Computed properties of HfVGa (Imma)

The starting structure is a calculated one from the Alexandria database (agm003609014).

How was it computed?
r2SCAN: meta-GGA DFT, gave the structure
HSE06: hybrid DFT, relaxed for itself

Computing times, on virtual CPUs of a shared Intel Xeon server
Method | k-points | One run
r2SCAN | 10×10×10 | 2.5 min on 1 CPU
r2SCAN+SOC | 10×10×10 | 3.2 min on 4 CPUs
HISS | 8×8×8 | 81 s on 8 CPUs
HSE06 | 8×8×8 | 79 s on 8 CPUs
PBEsol+DMFT (w2dynamics) | 8×8×8 | not given
One run is the wall time to compute the 6-atom cell from scratch, at fixed geometry with those k-points, plus any analysis of its bands, orbitals and charges, which differs between methods. DMFT's k-points and times are for primitive cells, which can have fewer atoms, and one run covers its bands and all the iterations of its loop.

The plasma energy is the unscreened one, from the bands' slopes on the Fermi surface, which was sampled on a fine grid of its own, and not on the k-mesh. It is not the plasmon's energy, which is shifted by transitions between bands. Among metals that have been measured, Drude fits to optical data mostly come within 10% of such values for simple and noble metals. They are up to about 40% lower for transition metals and their compounds, and lower still for strongly correlated ones. The mean over directions is a root mean square. Spin-orbit coupling can matter with Hf: in tests on metals with 5d elements, it lowered the plasma energy by 5% typically and 17% at most. The resistivity is only the part that phonons cause in a perfect, ordered crystal, by the Boltzmann equation with harmonic phonons and no thermal expansion. In tests, half of 74 compounds measured 1.1 to 2 times r2SCAN's value, or 1.2 to 2.1 times PBEsol's, in part from their defects. A quarter measured more, carbides often several times as much, and a few about a third less than was computed. Spin-orbit coupling is left out, and can matter with Hf: in tests with Ta, W, Re, Ir and Pt, leaving it out put the resistivity 4 to 36% low. With a mean free path under about 3 nm a real metal's resistivity begins to saturate. That is left out, and may be why PBEsol puts titanium's and vanadium's about 25% high. Vanadium's is 60% high in r2SCAN, which makes its coupling too strong. The mean over directions is the inverse of the mean conductivity, and is near a polycrystal's value. HSE06 tends to make a metal's bands too wide and its moments too large, so a GGA is often nearer to measurement.

Where are the atoms?
The crystal is orthorhombic (Imma). Its primitive cell in extended XYZ format, in Å:
6
Lattice="-2.5024 2.6321 3.7349 2.5024 -2.6321 3.7349 2.5024 2.6321 -3.7349" pbc="T T T"
V 1.251 -1.316 1.867
V 1.251 1.316 -1.867
Ga 0 2.632 0
Ga 0 0 0
Hf 2.502 1.316 0.851
Hf 0 1.316 2.884

What does the calculation predict?
Method | Formation energy (eV/atom) | Volume per atom (Å³) | Resistivity from phonons at 300 K (mean over directions), in μΩ cm | Drude plasma energy (mean over directions), in eV
r2SCAN | −0.374 | 16.40 | 79.3 | 3.16
HSE06 | −0.372 | 16.47 | n/a | n/a

It has no band gap in r2SCAN, and the states at the Fermi level are mainly V d and Hf d. It has none in HISS or HSE06 either. Dynamical mean-field theory (PBEsol+DMFT in w2dynamics; U = 4.9 eV and J = 0.64 eV on V d) describes the paramagnet at 600 K. Such results depend on U and J. The paramagnet is a Fermi liquid. It has a mass enhancement of 1.2 and no large unscreened d moment.

What is known of its stability?
At 0 K, r2SCAN finds no imaginary vibration in a supercell of 48 atoms.